Relaxed structures: NaLiI6O16

One point defect at a time was put into NaLiI6O16: O vacancy (site 2 of 4); O vacancy (site 4 of 4). The perfect cell has 24 atoms. Its lattice was held, and the atoms relaxed.

A neutral O vacancy (site 2 of 4) in NaLiI6O16 (P-4), 24-atom cell, relaxed in PBE:
23
Lattice="0 0 6.0292 8.091 0 0 0 8.091 0" pbc="T T T"
I 2.297 1.861 0.629
I 5.805 6.005 0.84
O 4.002 5.834 0.861
O 4.128 1.935 1.01
O 0.497 5.301 1.03
O 7.761 2.552 1.173
O 5.953 7.458 1.975
O 6.14 4.661 2.147
O 2.016 3.197 2.182
I 0.149 3.974 2.257
Li 3.693 3.804 3.246
Na 7.667 0.001 3.349
I 4.127 0.132 3.658
O 3.521 6.275 3.751
O 4.644 2.157 3.986
O 0.666 6.248 4.061
O 7.446 2.108 4.242
O 2.349 4.159 4.713
O 5.526 7.876 4.787
O 2.677 0.371 4.853
I 2.117 5.903 5.108
O 5.882 4.179 5.222
I 6.032 2.373 5.376

A neutral O vacancy (site 4 of 4) in NaLiI6O16 (P-4), 24-atom cell, relaxed in PBE:
23
Lattice="0 0 6.0292 8.091 0 0 0 8.091 0" pbc="T T T"
I 2.214 2.074 0.718
I 5.753 6.022 0.91
O 4.014 2.297 0.951
O 3.94 5.842 1.021
O 0.235 5.426 1.144
O 7.757 2.612 1.217
O 1.962 0.643 1.814
O 1.99 3.476 2.124
O 5.971 7.395 2.108
O 5.987 4.577 2.177
I 0.027 4.044 2.335
Li 4.305 3.487 2.517
Na 8.058 0.079 2.987
I 3.963 8.011 3.819
O 4.752 2.104 3.864
O 0.757 6.144 3.976
O 7.535 2.027 4.229
O 2.56 0.511 4.918
O 2.346 4.086 5.015
O 5.338 7.764 5.027
I 6.052 2.349 5.249
O 5.972 4.165 5.153
I 2.143 5.895 5.175
